Relaxed structures: Au3InGaSb

The outermost plane of In on both faces of a (100) film of Au3InGaSb was replaced by Al, Cd or Pb. The film has 12 atoms in its cell. They relaxed, at the in-plane lattice that an earlier step gave it.

A (100) film of Au3InGaSb, about 8 Å thick (on the ordered crystal's own axes), relaxed in PBEsol (VASP):
12
Lattice="3.8629 0 0 0 8.148 0 0 0 20.3455" pbc="T T F"
In 0.966 5.533 6.629
Au 0.966 0.038 7.353
Au 2.897 4.477 8.428
Sb 0.966 2.466 8.57
Ga 2.897 7.295 8.847
Au 0.966 5.843 10.029
Au 2.897 1.314 10.317
Ga 0.966 8.01 11.498
Sb 2.897 4.692 11.775
Au 0.966 2.68 11.917
Au 2.897 7.119 12.993
In 2.897 1.625 13.717

A (100) film of Au3InGaSb, about 8 Å thick (on the ordered crystal's own axes), with Al for the outermost In, relaxed in PBEsol (VASP):
12
Lattice="3.8629 0 0 0 8.148 0 0 0 20.0885" pbc="T T F"
Sb 0.966 2.581 7.549
Au 0.966 7.882 7.67
Al 0.966 5.42 7.818
Au 2.897 4.242 9.026
Ga 2.897 6.927 9.19
Au 2.897 1.4 9.312
Au 0.966 5.757 10.776
Ga 0.966 0.23 10.898
Au 0.966 2.915 11.062
Al 2.897 1.737 12.27
Au 2.897 7.423 12.419
Sb 2.897 4.576 12.54

A (100) film of Au3InGaSb, about 8 Å thick (on the ordered crystal's own axes), with Cd for the outermost In, relaxed in PBEsol (VASP):
12
Lattice="3.8629 0 0 0 8.148 0 0 0 20.0885" pbc="T T F"
Cd 0.966 5.762 6.95
Sb 0.966 2.941 7.599
Au 0.966 0.155 7.944
Au 2.897 4.268 9.027
Ga 2.897 6.916 8.954
Au 2.897 1.445 9.6
Au 0.966 5.712 10.489
Ga 0.966 0.241 11.134
Au 0.966 2.889 11.062
Au 2.897 7.002 12.145
Sb 2.897 4.216 12.49
Cd 2.897 1.395 13.138

A (100) film of Au3InGaSb, about 8 Å thick (on the ordered crystal's own axes), with Pb for the outermost In, relaxed in PBEsol (VASP):
12
Lattice="3.8629 0 0 0 8.148 0 0 0 20.0885" pbc="T T F"
Pb 0.966 5.577 6.55
Au 0.966 0.126 7.227
Au 2.897 4.494 8.445
Sb 0.966 2.507 8.482
Ga 2.897 7.288 8.661
Au 0.966 5.933 9.925
Au 2.897 1.224 10.164
Ga 0.966 8.017 11.428
Au 0.966 2.663 11.643
Sb 2.897 4.65 11.606
Au 2.897 7.031 12.861
Pb 2.897 1.58 13.539
